Tetragonal KLaZrSnO6 from first principles

KLaZrSnO6 was built from KLaSn2O6 (I-42m; itself made from SrTiO3 by substitution) by replacing 50% of the Sn by Zr in an ordered pattern, then rearranging the Zr and Sn atoms into a pattern of space group P-42c.

Structure relaxed by r2SCAN in the program VASP. Also run on that structure: the hybrid HSE06 (VASP). Relaxed separately: PBEsol (VASP).

Computing times, on virtual CPUs of a shared Intel Xeon server
Method | k-points | One run
r2SCAN (VASP) | 4×4×3 | 4 min on 6 CPUs
PBEsol (VASP) | 4×4×3 | 2.8 min on 4 CPUs
mBJ (VASP) | 4×4×3 | 19 min on 2 CPUs
HSE06 (VASP) | 2×2×2 | 5.9 min on 16 CPUs
One run is the wall time to compute the 20-atom cell from scratch, at fixed geometry with those k-points, plus any analysis of its bands, orbitals and charges, which differs between methods.

A machine-learned potential finds that this structure, once disturbed, distorts and gains at least 7 meV per atom.

data_KLaZrSnO6
_symmetry_space_group_name_H-M 'P-42c'
_symmetry_Int_Tables_number 112
_cell_length_a 5.708
_cell_length_b 5.708
_cell_length_c 8.344
_cell_angle_alpha 90
_cell_angle_beta 90
_cell_angle_gamma 90
loop_
_atom_site_label
_atom_site_fract_x
_atom_site_fract_y
_atom_site_fract_z
O1 0.1917 0.6955 0.0208
O2 0.5 0.5 0.25
O3 0 0 0.25
K1 0.5 0 0.25
Zr1 0.5 0.5 0
Sn1 0 0 0
La1 0 0.5 0.25

La has 8 O at 2.47 to 2.85 Å.

At 0 K, the machine-learned potential MACE-MPA-0+D3(BJ) finds it unstable, with imaginary vibration at the zone centre (down to 118i cm⁻¹). In r2SCAN another ordering, of space group I-4, lies 8 meV/atom lower.

Property | Method and value
Band gap (eV) | r2SCAN gives 3.82, HSE06 gives 4.87, PBEsol gives 3.10
Formation energy (eV/atom) | r2SCAN gives −2.958, PBEsol gives −2.759
Volume per atom (Å³) | r2SCAN gives 13.59, PBEsol gives 13.46
Harmonic-mean electron mass (m_e) | r2SCAN gives 0.566, PBEsol gives 0.540

In r2SCAN the gap is nearly direct in this ordered cell; the valence edge is mainly O p; the conduction edge is mainly Sn s and Zr d.